Computed properties of CuPd2In3 (P-3m1)

This crystal was derived from PdIn (Pm-3m) by replacing 33.3% of the Pd by Pt in an ordered pattern, then replacing Pt by Cu.

How was it computed?
The DFT code relaxed the cell in r2SCAN, with the DFT code's soft PAW datasets, plane waves to 500 eV, Gaussian smearing of 0.1 eV. A copy was also relaxed with the hybrid HSE06, PBEsol and the machine-learned potential SevenNet-0.

Computing times, on virtual CPUs of a shared AMD EPYC server
Method | k-points | One run
r2SCAN | 9×9×6 | 38 s on 1 CPU
PBEsol | 9×9×6 | 25 s on 1 CPU
r2SCAN+rVV10 | 9×9×6 | 62 s on 1 CPU
HSE06 | 7×7×5 | 33 s on 4 CPUs
HSE12s | 7×7×5 | 36 s on 4 CPUs
SevenNet-0 | n/a | under 1 s on 1 CPU
One run is the wall time to compute the 6-atom cell from scratch, at fixed geometry with those k-points, plus any analysis of its bands, orbitals and charges, which differs between methods.

HSE06 tends to make a metal's bands too wide and its moments too large, so a GGA is often nearer to measurement. The density of states is a broadened average over interpolated bands, and can be 20% or more from the value at the Fermi level itself.

Where are the atoms?
The crystal is trigonal (P-3m1). Its primitive cell in POSCAR format:
CuPd2In3
1.0
3.2495 0 3.2495
0 3.2495 3.2495
-3.2543 -3.2543 3.2543
Cu Pd In
1 2 3
Direct
0 0 0
0.3333 0.3333 0.3341
0.6667 0.6667 0.6659
0.3333 0.3333 0.8369
0.6667 0.6667 0.1631
0 0 0.5

What is known of its stability?
At 0 K, r2SCAN finds no imaginary vibration at the zone centre, though SevenNet-0 finds a vibration that is very soft or unstable.

What does the calculation predict?
Property | r2SCAN | HSE06 | PBEsol | SevenNet-0
Formation energy (eV/atom) | −0.356 | −0.486 | −0.327 | −0.320
Volume per atom (Å³) | 17.18 | 17.33 | 16.90 | 17.85
Bulk modulus (GPa) | n/a | 113 | 120 | 109
Density of states at E_F (states/eV per atom) | 0.23 | 0.21 | 0.25 | n/a
Highest phonon at Γ (cm⁻¹) | 157 | 150 | 161 | 142

It has no band gap in r2SCAN, and the states at the Fermi level are mainly In p and Pd d. It has none in HSE06 or HSE12s either.